Relaxed structures: Cu3N

In Cu3N, one Cu atom in 24 was replaced by Co, Pd or Pt. All runs used one cell of 32 atoms, in which the atoms and the lattice relaxed.

Cu3N (Pm-3m), relaxed in HISS:
{"group": "Pm-3m", "cell": {"a": 3.808}, "sites": [["Cu", "3c", 0, 0.5, 0.5], ["N", "1b", 0.5, 0.5, 0.5]]}

Co substituting for Cu in Cu3N (Pm-3m), 1 in 24, spin-polarized, relaxed in r2SCAN:
{"group": "P4/mmm", "cell": {"a": 7.591, "c": 7.542}, "sites": [["Co", "1a", 0, 0, 0], ["Cu", "1b", 0, 0, 0.5], ["Cu", "1c", 0.5, 0.5, 0], ["Cu", "1d", 0.5, 0.5, 0.5], ["Cu", "2e", 0, 0.5, 0.5], ["Cu", "2f", 0, 0.5, 0], ["Cu", "8s", 0, 0.2504, 0.2409], ["Cu", "8t", 0.25, 0.5, 0.2509], ["N", "2g", 0, 0, 0.2482], ["N", "2h", 0.5, 0.5, 0.2499], ["N", "4i", 0, 0.5, 0.2508]]}

Co substituting for Cu in Cu3N (Pm-3m), 1 in 24, spin-polarized, relaxed in PBEsol:
{"group": "P4/mmm", "cell": {"a": 7.544, "c": 7.485}, "sites": [["Co", "1a", 0, 0, 0], ["Cu", "1b", 0, 0, 0.5], ["Cu", "1c", 0.5, 0.5, 0], ["Cu", "1d", 0.5, 0.5, 0.5], ["Cu", "2e", 0, 0.5, 0.5], ["Cu", "2f", 0, 0.5, 0], ["Cu", "8s", 0, 0.2502, 0.2358], ["Cu", "8t", 0.25, 0.5, 0.2514], ["N", "2g", 0, 0, 0.2479], ["N", "2h", 0.5, 0.5, 0.2498], ["N", "4i", 0, 0.5, 0.2511]]}

Co substituting for Cu in Cu3N (Pm-3m), 1 in 24, spin-polarized, relaxed in r2SCAN+rVV10:
{"group": "P4/mmm", "cell": {"a": 7.564, "c": 7.517}, "sites": [["Co", "1a", 0, 0, 0], ["Cu", "1b", 0, 0, 0.5], ["Cu", "1c", 0.5, 0.5, 0], ["Cu", "1d", 0.5, 0.5, 0.5], ["Cu", "2e", 0, 0.5, 0.5], ["Cu", "2f", 0, 0.5, 0], ["Cu", "8s", 0, 0.2504, 0.241], ["Cu", "8t", 0.25, 0.5, 0.2509], ["N", "2g", 0, 0, 0.2483], ["N", "2h", 0.5, 0.5, 0.2499], ["N", "4i", 0, 0.5, 0.2508]]}

Co substituting for Cu in Cu3N (Pm-3m), 1 in 24, spin-polarized, relaxed in HSE06:
{"group": "P4/mmm", "cell": {"a": 7.649, "c": 7.61}, "sites": [["Co", "1a", 0, 0, 0], ["Cu", "1b", 0, 0, 0.5], ["Cu", "1c", 0.5, 0.5, 0], ["Cu", "1d", 0.5, 0.5, 0.5], ["Cu", "2e", 0, 0.5, 0.5], ["Cu", "2f", 0, 0.5, 0], ["Cu", "8s", 0, 0.2506, 0.2451], ["Cu", "8t", 0.25, 0.5, 0.2508], ["N", "2g", 0, 0, 0.2482], ["N", "2h", 0.5, 0.5, 0.2498], ["N", "4i", 0, 0.5, 0.2506]]}

Co substituting for Cu in Cu3N (Pm-3m), 1 in 24, spin-polarized, relaxed in HISS:
{"group": "P4/mmm", "cell": {"a": 7.63, "c": 7.6}, "sites": [["Co", "1a", 0, 0, 0], ["Cu", "1b", 0, 0, 0.5], ["Cu", "1c", 0.5, 0.5, 0], ["Cu", "1d", 0.5, 0.5, 0.5], ["Cu", "2e", 0, 0.5, 0.5], ["Cu", "2f", 0, 0.5, 0], ["Cu", "8s", 0, 0.2506, 0.2469], ["Cu", "8t", 0.25, 0.5, 0.2503], ["N", "2g", 0, 0, 0.2485], ["N", "2h", 0.5, 0.5, 0.25], ["N", "4i", 0, 0.5, 0.2505]]}

Pd substituting for Cu in Cu3N (Pm-3m), 1 in 24, relaxed in r2SCAN:
{"group": "P4/mmm", "cell": {"a": 7.557, "c": 7.686}, "sites": [["Cu", "1b", 0, 0, 0.5], ["Cu", "1c", 0.5, 0.5, 0], ["Cu", "1d", 0.5, 0.5, 0.5], ["Cu", "2e", 0, 0.5, 0.5], ["Cu", "2f", 0, 0.5, 0], ["Cu", "8s", 0, 0.25, 0.2552], ["Cu", "8t", 0.2498, 0.5, 0.2499], ["N", "2g", 0, 0, 0.2635], ["N", "2h", 0.5, 0.5, 0.2499], ["N", "4i", 0, 0.5, 0.2494], ["Pd", "1a", 0, 0, 0]]}

Pd substituting for Cu in Cu3N (Pm-3m), 1 in 24, relaxed in PBEsol:
{"group": "P4/mmm", "cell": {"a": 7.516, "c": 7.633}, "sites": [["Cu", "1b", 0, 0, 0.5], ["Cu", "1c", 0.5, 0.5, 0], ["Cu", "1d", 0.5, 0.5, 0.5], ["Cu", "2e", 0, 0.5, 0.5], ["Cu", "2f", 0, 0.5, 0], ["Cu", "8s", 0, 0.2501, 0.2551], ["Cu", "8t", 0.2499, 0.5, 0.2501], ["N", "2g", 0, 0, 0.2625], ["N", "2h", 0.5, 0.5, 0.2499], ["N", "4i", 0, 0.5, 0.2493], ["Pd", "1a", 0, 0, 0]]}

Pd substituting for Cu in Cu3N (Pm-3m), 1 in 24, relaxed in r2SCAN+rVV10:
{"group": "P4/mmm", "cell": {"a": 7.531, "c": 7.659}, "sites": [["Cu", "1b", 0, 0, 0.5], ["Cu", "1c", 0.5, 0.5, 0], ["Cu", "1d", 0.5, 0.5, 0.5], ["Cu", "2e", 0, 0.5, 0.5], ["Cu", "2f", 0, 0.5, 0], ["Cu", "8s", 0, 0.25, 0.2554], ["Cu", "8t", 0.2498, 0.5, 0.2499], ["N", "2g", 0, 0, 0.2634], ["N", "2h", 0.5, 0.5, 0.2499], ["N", "4i", 0, 0.5, 0.2493], ["Pd", "1a", 0, 0, 0]]}

Pt substituting for Cu in Cu3N (Pm-3m), 1 in 24, relaxed in r2SCAN:
{"group": "P4/mmm", "cell": {"a": 7.572, "c": 7.665}, "sites": [["Cu", "1b", 0, 0, 0.5], ["Cu", "1c", 0.5, 0.5, 0], ["Cu", "1d", 0.5, 0.5, 0.5], ["Cu", "2e", 0, 0.5, 0.5], ["Cu", "2f", 0, 0.5, 0], ["Cu", "8s", 0, 0.2506, 0.2567], ["Cu", "8t", 0.2499, 0.5, 0.2497], ["N", "2g", 0, 0, 0.2624], ["N", "2h", 0.5, 0.5, 0.25], ["N", "4i", 0, 0.5, 0.2492], ["Pt", "1a", 0, 0, 0]]}

Pt substituting for Cu in Cu3N (Pm-3m), 1 in 24, relaxed in PBEsol:
{"group": "P4/mmm", "cell": {"a": 7.529, "c": 7.619}, "sites": [["Cu", "1b", 0, 0, 0.5], ["Cu", "1c", 0.5, 0.5, 0], ["Cu", "1d", 0.5, 0.5, 0.5], ["Cu", "2e", 0, 0.5, 0.5], ["Cu", "2f", 0, 0.5, 0], ["Cu", "8s", 0, 0.2507, 0.2567], ["Cu", "8t", 0.2499, 0.5, 0.2499], ["N", "2g", 0, 0, 0.262], ["N", "2h", 0.5, 0.5, 0.25], ["N", "4i", 0, 0.5, 0.2491], ["Pt", "1a", 0, 0, 0]]}

Pt substituting for Cu in Cu3N (Pm-3m), 1 in 24, relaxed in r2SCAN+rVV10:
{"group": "P4/mmm", "cell": {"a": 7.545, "c": 7.64}, "sites": [["Cu", "1b", 0, 0, 0.5], ["Cu", "1c", 0.5, 0.5, 0], ["Cu", "1d", 0.5, 0.5, 0.5], ["Cu", "2e", 0, 0.5, 0.5], ["Cu", "2f", 0, 0.5, 0], ["Cu", "8s", 0, 0.2506, 0.257], ["Cu", "8t", 0.2499, 0.5, 0.2496], ["N", "2g", 0, 0, 0.2624], ["N", "2h", 0.5, 0.5, 0.2501], ["N", "4i", 0, 0.5, 0.2492], ["Pt", "1a", 0, 0, 0]]}

Pt substituting for Cu in Cu3N (Pm-3m), 1 in 24, relaxed in HSE06:
{"group": "P4/mmm", "cell": {"a": 7.631, "c": 7.698}, "sites": [["Cu", "1b", 0, 0, 0.5], ["Cu", "1c", 0.5, 0.5, 0], ["Cu", "1d", 0.5, 0.5, 0.5], ["Cu", "2e", 0, 0.5, 0.5], ["Cu", "2f", 0, 0.5, 0], ["Cu", "8s", 0, 0.2505, 0.2553], ["Cu", "8t", 0.2499, 0.5, 0.2501], ["N", "2g", 0, 0, 0.2607], ["N", "2h", 0.5, 0.5, 0.25], ["N", "4i", 0, 0.5, 0.2496], ["Pt", "1a", 0, 0, 0]]}
